Crystal record: Nb4WCN4 (P-6m2)

The starting structure is that of NbN (P-6m2), with 1/5 of the N replaced by C and 1/5 of the Nb replaced by W in one ordered arrangement.

The geometry is from r2SCAN (our DFT code, 500 eV cutoff) under symmetry constraints. Values from the hybrid HSE06 (our DFT code) follow a separate relaxation.

Computing times, on virtual CPUs of a shared AMD EPYC server
Method | k-points | One run
r2SCAN (our DFT code) | 13×13×2 | 41 s on 1 CPU
rSCAN (VASP) | 13×13×2 | not given
r2SCAN-L (VASP) | 13×13×2 | not given
HSE06 (our DFT code) | 12×12×2 | 39 s on 4 CPUs
HSE12s+SOC (our DFT code) | 12×12×2 | 3.9 min on 16 CPUs
PBEsol+DMFT (w2dynamics) | 18×18×4 | not given
One run is the wall time to compute the 10-atom cell from scratch, at fixed geometry with those k-points, plus any analysis of its bands, orbitals and charges, which differs between methods. DMFT's k-points and times are for primitive cells, which can have fewer atoms, and one run covers its bands and all the iterations of its loop.

The formation energy's elemental references include diamond-cubic C. The resistivity is only the part that phonons cause in a perfect, ordered crystal, by the Boltzmann equation with harmonic phonons and no thermal expansion. In tests, half of 74 compounds measured 1.1 to 2 times r2SCAN's value, or 1.2 to 2.1 times PBEsol's, in part from their defects. A quarter measured more, carbides often several times as much, and a few about a third less than was computed. Spin-orbit coupling is left out, and can matter with W: in tests with Ta, W, Re, Ir and Pt, leaving it out put the resistivity 4 to 36% low. The mean over directions is the inverse of the mean conductivity, and is near a polycrystal's value. HSE06 tends to make a metal's bands too wide and its moments too large, so a GGA is often nearer to measurement.

The crystal is hexagonal (P-6m2). Its primitive cell in fractional coordinates:
a, b, c = 2.954, 2.954, 14.334 Å; α, β, γ = 90°, 90°, 120°
C 0.3333 0.6667 0.5
N 0.3333 0.6667 0.7052
N 0.3333 0.6667 0.9057
N 0.3333 0.6667 0.0943
N 0.3333 0.6667 0.2948
Nb 0.6667 0.3333 0.8011
Nb 0.6667 0.3333 0.1989
Nb 0.6667 0.3333 0.4008
Nb 0.6667 0.3333 0.5992
W 0.6667 0.3333 0

Property | Method and value
Formation energy (eV/atom) | r2SCAN gives −0.941, HSE06 gives −0.885
Volume per atom (Å³) | r2SCAN gives 10.83, HSE06 gives 10.64
Resistivity from phonons at 300 K (mean over directions), in μΩ cm | r2SCAN gives 40.8

It has no band gap in r2SCAN, and the states at the Fermi level are mainly Nb d. It has none in HSE06 or HSE12s+SOC either. Dynamical mean-field theory (PBEsol+DMFT in w2dynamics; U = 3.1 eV and J = 0.48 eV on Nb d; a static U of 6 eV on N p) describes the paramagnet at 600 K. Such results depend on U and J, and some true Mott insulators stay metals. The paramagnet is a Fermi liquid. It has a mass enhancement of 1.1 and no large unscreened d moment.

At 0 K, r2SCAN finds no imaginary vibration in a supercell of 500 atoms.